Relaxed structures: ZrS

Biaxial strain was applied to ZrS in the (001) plane. Positive strain is tensile. The atoms and the rest of the lattice relaxed, so that the only stress is the imposed one.

ZrS (P4/nmm), relaxed in HSE06 (our DFT code):
{"group": "P4/nmm", "origin": 2, "cell": {"a": 3.567, "c": 5.558}, "sites": [["S", "2c", 0.25, 0.25, 0.3027], ["Zr", "2c", 0.25, 0.25, 0.817]]}

ZrS (P4/nmm), -1% biaxial strain in the (001) plane, relaxed in r2SCAN (our DFT code):
{"group": "P4/nmm", "origin": 2, "cell": {"a": 3.564, "c": 5.615}, "sites": [["S", "2c", 0.25, 0.25, 0.301], ["Zr", "2c", 0.25, 0.25, 0.8179]]}

ZrS (P4/nmm), -1% biaxial strain in the (001) plane, relaxed in PBEsol (our DFT code):
{"group": "P4/nmm", "origin": 2, "cell": {"a": 3.538, "c": 5.449}, "sites": [["S", "2c", 0.25, 0.25, 0.301], ["Zr", "2c", 0.25, 0.25, 0.8111]]}

ZrS (P4/nmm), -1% biaxial strain in the (001) plane, relaxed in LDA (VASP):
{"group": "P4/nmm", "origin": 2, "cell": {"a": 3.524, "c": 5.405}, "sites": [["S", "2c", 0.25, 0.25, 0.3003], ["Zr", "2c", 0.25, 0.25, 0.8101]]}

ZrS (P4/nmm), -1% biaxial strain in the (001) plane, relaxed in HSE03 (our DFT code):
{"group": "P4/nmm", "origin": 2, "cell": {"a": 3.54, "c": 5.601}, "sites": [["S", "2c", 0.25, 0.25, 0.3046], ["Zr", "2c", 0.25, 0.25, 0.8181]]}

ZrS (P4/nmm), -1% biaxial strain in the (001) plane, relaxed in HSE06 (our DFT code):
{"group": "P4/nmm", "origin": 2, "cell": {"a": 3.532, "c": 5.606}, "sites": [["S", "2c", 0.25, 0.25, 0.3051], ["Zr", "2c", 0.25, 0.25, 0.8187]]}

ZrS (P4/nmm), +1% biaxial strain in the (001) plane, relaxed in r2SCAN (our DFT code):
{"group": "P4/nmm", "origin": 2, "cell": {"a": 3.636, "c": 5.51}, "sites": [["S", "2c", 0.25, 0.25, 0.2967], ["Zr", "2c", 0.25, 0.25, 0.8118]]}

ZrS (P4/nmm), +1% biaxial strain in the (001) plane, relaxed in PBEsol (our DFT code):
{"group": "P4/nmm", "origin": 2, "cell": {"a": 3.609, "c": 5.378}, "sites": [["S", "2c", 0.25, 0.25, 0.2948], ["Zr", "2c", 0.25, 0.25, 0.8062]]}

ZrS (P4/nmm), +1% biaxial strain in the (001) plane, relaxed in LDA (VASP):
{"group": "P4/nmm", "origin": 2, "cell": {"a": 3.595, "c": 5.334}, "sites": [["S", "2c", 0.25, 0.25, 0.2938], ["Zr", "2c", 0.25, 0.25, 0.8047]]}

ZrS (P4/nmm), +1% biaxial strain in the (001) plane, relaxed in HSE03 (our DFT code):
{"group": "P4/nmm", "origin": 2, "cell": {"a": 3.611, "c": 5.45}, "sites": [["S", "2c", 0.25, 0.25, 0.2932], ["Zr", "2c", 0.25, 0.25, 0.8095]]}

ZrS (P4/nmm), +1% biaxial strain in the (001) plane, relaxed in HSE06 (our DFT code):
{"group": "P4/nmm", "origin": 2, "cell": {"a": 3.603, "c": 5.457}, "sites": [["S", "2c", 0.25, 0.25, 0.2945], ["Zr", "2c", 0.25, 0.25, 0.8105]]}

ZrS (P4/nmm), +2% biaxial strain in the (001) plane, relaxed in r2SCAN (our DFT code):
{"group": "P4/nmm", "origin": 2, "cell": {"a": 3.672, "c": 5.474}, "sites": [["S", "2c", 0.25, 0.25, 0.2943], ["Zr", "2c", 0.25, 0.25, 0.8092]]}

ZrS (P4/nmm), +2% biaxial strain in the (001) plane, relaxed in PBEsol (our DFT code):
{"group": "P4/nmm", "origin": 2, "cell": {"a": 3.645, "c": 5.331}, "sites": [["S", "2c", 0.25, 0.25, 0.2905], ["Zr", "2c", 0.25, 0.25, 0.802]]}

ZrS (P4/nmm), +2% biaxial strain in the (001) plane, relaxed in LDA (VASP):
{"group": "P4/nmm", "origin": 2, "cell": {"a": 3.63, "c": 5.291}, "sites": [["S", "2c", 0.25, 0.25, 0.2897], ["Zr", "2c", 0.25, 0.25, 0.8006]]}

ZrS (P4/nmm), +2% biaxial strain in the (001) plane, relaxed in HSE03 (our DFT code):
{"group": "P4/nmm", "origin": 2, "cell": {"a": 3.647, "c": 5.424}, "sites": [["S", "2c", 0.25, 0.25, 0.2915], ["Zr", "2c", 0.25, 0.25, 0.8077]]}

ZrS (P4/nmm), +2% biaxial strain in the (001) plane, relaxed in HSE06 (our DFT code):
{"group": "P4/nmm", "origin": 2, "cell": {"a": 3.639, "c": 5.427}, "sites": [["S", "2c", 0.25, 0.25, 0.2919], ["Zr", "2c", 0.25, 0.25, 0.8084]]}

ZrS (P4/nmm), +2% biaxial strain in the (001) plane, other dimensions held, relaxed in r2SCAN (our DFT code):
{"group": "P4/nmm", "origin": 2, "cell": {"a": 3.672, "c": 5.552}, "sites": [["S", "2c", 0.25, 0.25, 0.2944], ["Zr", "2c", 0.25, 0.25, 0.8122]]}

ZrS (P4/nmm), +2% biaxial strain in the (001) plane, other dimensions held, relaxed in PBEsol (our DFT code):
{"group": "P4/nmm", "origin": 2, "cell": {"a": 3.645, "c": 5.412}, "sites": [["S", "2c", 0.25, 0.25, 0.2922], ["Zr", "2c", 0.25, 0.25, 0.8058]]}

ZrS (P4/nmm), +2% biaxial strain in the (001) plane, other dimensions held, relaxed in LDA (VASP):
{"group": "P4/nmm", "origin": 2, "cell": {"a": 3.63, "c": 5.372}, "sites": [["S", "2c", 0.25, 0.25, 0.2911], ["Zr", "2c", 0.25, 0.25, 0.8042]]}

ZrS (P4/nmm), +2% biaxial strain in the (001) plane, other dimensions held, relaxed in HSE03 (our DFT code):
{"group": "P4/nmm", "origin": 2, "cell": {"a": 3.647, "c": 5.538}, "sites": [["S", "2c", 0.25, 0.25, 0.2894], ["Zr", "2c", 0.25, 0.25, 0.8112]]}

ZrS (P4/nmm), +2% biaxial strain in the (001) plane, other dimensions held, relaxed in HSE06 (our DFT code):
{"group": "P4/nmm", "origin": 2, "cell": {"a": 3.639, "c": 5.558}, "sites": [["S", "2c", 0.25, 0.25, 0.2922], ["Zr", "2c", 0.25, 0.25, 0.8134]]}
